Al3As2P (Cc)

Al3As2P was derived from AlN (F-43m) by replacing N by P, then replacing 66.7% of the P by As in an ordered pattern.

We optimised the atoms and lattice with plane-wave PBEsol in VASP, keeping the symmetry. We then ran the hybrid PBE0@PBE (GPAW) on the result. For comparison we relaxed it with the machine-learned potential PET-OMat-S.

Computing times, on virtual CPUs of a shared server
Method | k-points | One run
PBEsol (VASP) | 4×4×4 | not given
r2SCAN (GPAW) | 4×4×4 | 2.8 min on 2 CPUs
PBE0@PBE (GPAW) | 3×3×2 | 75 s on 2 CPUs
PET-OMat-S | n/a | under 1 s on 1 CPU
One run is the wall time to compute the 12-atom cell from scratch, at fixed geometry with those k-points, plus any analysis of its bands, orbitals and charges, which differs between methods.

The PBE0@PBE k-mesh misses a band edge, which was reached by a step of 0.32 eV along the PBEsol bands. The formation energy's elemental references include orthorhombic P.

The crystal is monoclinic (Cc). Its primitive cell in fractional coordinates:
a, b, c = 6.869, 6.87, 6.868 Å; α, β, γ = 80.42°, 70.56°, 60.01°
As 0.1263 0.9967 0.6247
As 0.6231 0.0033 0.1247
As 0.7916 0.6679 0.6249
As 0.9594 0.3321 0.1249
P 0.293 0.6638 0.1253
P 0.4568 0.3362 0.6253
Al 0.0076 0.9902 0.0029
Al 0.1764 0.6579 0.4936
Al 0.3343 0.3421 0.9936
Al 0.4978 0.0098 0.5029
Al 0.6583 0.6669 0.0035
Al 0.8252 0.3331 0.5035

At 0 K, PET-OMat-S finds no imaginary vibration at the zone centre. Its PBEsol energy of mixing from AlP and AlAs in the F-43m structure is +3 meV/atom.

Property | PBEsol | PBE0@PBE | PET-OMat-S
Band gap (eV) | 1.34 | 2.77 | n/a
Formation energy (eV/atom) | −0.479 | n/a | −0.527
Volume per atom (Å³) | 22.06 | n/a | 22.60
Bulk modulus (GPa) | n/a | n/a | 72

In PBEsol the gap is indirect; the valence edge is mainly As p and P p; the conduction edge is mainly Al p and As s.